Relaxed structures: Hf3Zr2S3Se7

Biaxial strain was applied to Hf3Zr2S3Se7 in the (0001) plane. Positive strain is tensile. The atoms and the rest of the lattice relaxed, so that the only stress is the imposed one.

Hf3Zr2S3Se7 (P3m1), -1.5% biaxial strain in the (0001) plane, relaxed in r2SCAN+D3(BJ):
{"group": "P3m1", "cell": {"a": 3.672, "c": 30.679}, "sites": [["Hf", "1a", 0, 0, 0.4009], ["Hf", "1a", 0, 0, 0.5983], ["Hf", "1a", 0, 0, 0.7949], ["S", "1b", "1/3", "2/3", 0.4471], ["S", "1c", "2/3", "1/3", 0.3547], ["S", "1c", "2/3", "1/3", 0.7495], ["Se", "1b", "1/3", "2/3", 0.0526], ["Se", "1b", "1/3", "2/3", 0.2562], ["Se", "1b", "1/3", "2/3", 0.6502], ["Se", "1b", "1/3", "2/3", 0.8475], ["Se", "1c", "2/3", "1/3", 0.1509], ["Se", "1c", "2/3", "1/3", 0.5465], ["Se", "1c", "2/3", "1/3", 0.9472], ["Zr", "1a", 0, 0, 0.2036], ["Zr", "1a", 0, 0, 0.9999]]}

Hf3Zr2S3Se7 (P3m1), -1.5% biaxial strain in the (0001) plane, relaxed in rVV10:
{"group": "P3m1", "cell": {"a": 3.711, "c": 30.675}, "sites": [["Hf", "1a", 0, 0, 0.4012], ["Hf", "1a", 0, 0, 0.5982], ["Hf", "1a", 0, 0, 0.7943], ["S", "1b", "1/3", "2/3", 0.448], ["S", "1c", "2/3", "1/3", 0.3544], ["S", "1c", "2/3", "1/3", 0.7484], ["Se", "1b", "1/3", "2/3", 0.0533], ["Se", "1b", "1/3", "2/3", 0.2576], ["Se", "1b", "1/3", "2/3", 0.6511], ["Se", "1b", "1/3", "2/3", 0.8481], ["Se", "1c", "2/3", "1/3", 0.1503], ["Se", "1c", "2/3", "1/3", 0.5454], ["Se", "1c", "2/3", "1/3", 0.946], ["Zr", "1a", 0, 0, 0.204], ["Zr", "1a", 0, 0, 0.9997]]}

Hf3Zr2S3Se7 (P3m1), -0.75% biaxial strain in the (0001) plane, relaxed in r2SCAN+D3(BJ):
{"group": "P3m1", "cell": {"a": 3.7, "c": 30.583}, "sites": [["Hf", "1a", 0, 0, 0.4009], ["Hf", "1a", 0, 0, 0.5983], ["Hf", "1a", 0, 0, 0.7949], ["S", "1b", "1/3", "2/3", 0.4469], ["S", "1c", "2/3", "1/3", 0.355], ["S", "1c", "2/3", "1/3", 0.7498], ["Se", "1b", "1/3", "2/3", 0.0523], ["Se", "1b", "1/3", "2/3", 0.256], ["Se", "1b", "1/3", "2/3", 0.6499], ["Se", "1b", "1/3", "2/3", 0.8472], ["Se", "1c", "2/3", "1/3", 0.1512], ["Se", "1c", "2/3", "1/3", 0.5467], ["Se", "1c", "2/3", "1/3", 0.9474], ["Zr", "1a", 0, 0, 0.2036], ["Zr", "1a", 0, 0, 0.9998]]}

Hf3Zr2S3Se7 (P3m1), -0.75% biaxial strain in the (0001) plane, relaxed in rVV10:
{"group": "P3m1", "cell": {"a": 3.739, "c": 30.547}, "sites": [["Hf", "1a", 0, 0, 0.4012], ["Hf", "1a", 0, 0, 0.5982], ["Hf", "1a", 0, 0, 0.7943], ["S", "1b", "1/3", "2/3", 0.4478], ["S", "1c", "2/3", "1/3", 0.3546], ["S", "1c", "2/3", "1/3", 0.7487], ["Se", "1b", "1/3", "2/3", 0.0531], ["Se", "1b", "1/3", "2/3", 0.2574], ["Se", "1b", "1/3", "2/3", 0.6509], ["Se", "1b", "1/3", "2/3", 0.8479], ["Se", "1c", "2/3", "1/3", 0.1505], ["Se", "1c", "2/3", "1/3", 0.5455], ["Se", "1c", "2/3", "1/3", 0.9462], ["Zr", "1a", 0, 0, 0.204], ["Zr", "1a", 0, 0, 0.9996]]}

Hf3Zr2S3Se7 (P3m1), +0.75% biaxial strain in the (0001) plane, relaxed in r2SCAN+D3(BJ):
{"group": "P3m1", "cell": {"a": 3.756, "c": 30.38}, "sites": [["Hf", "1a", 0, 0, 0.4009], ["Hf", "1a", 0, 0, 0.5983], ["Hf", "1a", 0, 0, 0.7948], ["S", "1b", "1/3", "2/3", 0.4463], ["S", "1c", "2/3", "1/3", 0.3556], ["S", "1c", "2/3", "1/3", 0.7503], ["Se", "1b", "1/3", "2/3", 0.0518], ["Se", "1b", "1/3", "2/3", 0.2556], ["Se", "1b", "1/3", "2/3", 0.6495], ["Se", "1b", "1/3", "2/3", 0.8468], ["Se", "1c", "2/3", "1/3", 0.1516], ["Se", "1c", "2/3", "1/3", 0.5471], ["Se", "1c", "2/3", "1/3", 0.9478], ["Zr", "1a", 0, 0, 0.2036], ["Zr", "1a", 0, 0, 0.9998]]}

Hf3Zr2S3Se7 (P3m1), +0.75% biaxial strain in the (0001) plane, relaxed in rVV10:
{"group": "P3m1", "cell": {"a": 3.796, "c": 30.315}, "sites": [["Hf", "1a", 0, 0, 0.4012], ["Hf", "1a", 0, 0, 0.5981], ["Hf", "1a", 0, 0, 0.7943], ["S", "1b", "1/3", "2/3", 0.4472], ["S", "1c", "2/3", "1/3", 0.3551], ["S", "1c", "2/3", "1/3", 0.7492], ["Se", "1b", "1/3", "2/3", 0.0527], ["Se", "1b", "1/3", "2/3", 0.2571], ["Se", "1b", "1/3", "2/3", 0.6505], ["Se", "1b", "1/3", "2/3", 0.8475], ["Se", "1c", "2/3", "1/3", 0.151], ["Se", "1c", "2/3", "1/3", 0.5458], ["Se", "1c", "2/3", "1/3", 0.9466], ["Zr", "1a", 0, 0, 0.2041], ["Zr", "1a", 0, 0, 0.9996]]}

Hf3Zr2S3Se7 (P3m1), +1.5% biaxial strain in the (0001) plane, relaxed in r2SCAN+D3(BJ):
{"group": "P3m1", "cell": {"a": 3.784, "c": 30.274}, "sites": [["Hf", "1a", 0, 0, 0.4009], ["Hf", "1a", 0, 0, 0.5983], ["Hf", "1a", 0, 0, 0.7948], ["S", "1b", "1/3", "2/3", 0.446], ["S", "1c", "2/3", "1/3", 0.3559], ["S", "1c", "2/3", "1/3", 0.7505], ["Se", "1b", "1/3", "2/3", 0.0516], ["Se", "1b", "1/3", "2/3", 0.2555], ["Se", "1b", "1/3", "2/3", 0.6492], ["Se", "1b", "1/3", "2/3", 0.8465], ["Se", "1c", "2/3", "1/3", 0.1519], ["Se", "1c", "2/3", "1/3", 0.5473], ["Se", "1c", "2/3", "1/3", 0.948], ["Zr", "1a", 0, 0, 0.2037], ["Zr", "1a", 0, 0, 0.9998]]}

Hf3Zr2S3Se7 (P3m1), +1.5% biaxial strain in the (0001) plane, relaxed in rVV10:
{"group": "P3m1", "cell": {"a": 3.824, "c": 30.192}, "sites": [["Hf", "1a", 0, 0, 0.4012], ["Hf", "1a", 0, 0, 0.5981], ["Hf", "1a", 0, 0, 0.7942], ["S", "1b", "1/3", "2/3", 0.447], ["S", "1c", "2/3", "1/3", 0.3554], ["S", "1c", "2/3", "1/3", 0.7494], ["Se", "1b", "1/3", "2/3", 0.0525], ["Se", "1b", "1/3", "2/3", 0.2569], ["Se", "1b", "1/3", "2/3", 0.6503], ["Se", "1b", "1/3", "2/3", 0.8473], ["Se", "1c", "2/3", "1/3", 0.1512], ["Se", "1c", "2/3", "1/3", 0.546], ["Se", "1c", "2/3", "1/3", 0.9467], ["Zr", "1a", 0, 0, 0.2041], ["Zr", "1a", 0, 0, 0.9996]]}

Hf3Zr2S3Se7 (P3m1), +1.5% biaxial strain in the (0001) plane, other dimensions held, relaxed in r2SCAN+D3(BJ):
{"group": "P3m1", "cell": {"a": 3.784, "c": 30.47}, "sites": [["Hf", "1a", 0, 0, 0.4009], ["Hf", "1a", 0, 0, 0.5983], ["Hf", "1a", 0, 0, 0.7949], ["S", "1b", "1/3", "2/3", 0.4458], ["S", "1c", "2/3", "1/3", 0.3561], ["S", "1c", "2/3", "1/3", 0.7509], ["Se", "1b", "1/3", "2/3", 0.0513], ["Se", "1b", "1/3", "2/3", 0.2551], ["Se", "1b", "1/3", "2/3", 0.649], ["Se", "1b", "1/3", "2/3", 0.8463], ["Se", "1c", "2/3", "1/3", 0.1521], ["Se", "1c", "2/3", "1/3", 0.5476], ["Se", "1c", "2/3", "1/3", 0.9483], ["Zr", "1a", 0, 0, 0.2036], ["Zr", "1a", 0, 0, 0.9998]]}

Hf3Zr2S3Se7 (P3m1), +1.5% biaxial strain in the (0001) plane, other dimensions held, relaxed in rVV10:
{"group": "P3m1", "cell": {"a": 3.824, "c": 30.441}, "sites": [["Hf", "1a", 0, 0, 0.4011], ["Hf", "1a", 0, 0, 0.5981], ["Hf", "1a", 0, 0, 0.7943], ["S", "1b", "1/3", "2/3", 0.4466], ["S", "1c", "2/3", "1/3", 0.3557], ["S", "1c", "2/3", "1/3", 0.7498], ["Se", "1b", "1/3", "2/3", 0.0521], ["Se", "1b", "1/3", "2/3", 0.2565], ["Se", "1b", "1/3", "2/3", 0.6499], ["Se", "1b", "1/3", "2/3", 0.847], ["Se", "1c", "2/3", "1/3", 0.1516], ["Se", "1c", "2/3", "1/3", 0.5464], ["Se", "1c", "2/3", "1/3", 0.9471], ["Zr", "1a", 0, 0, 0.2041], ["Zr", "1a", 0, 0, 0.9996]]}
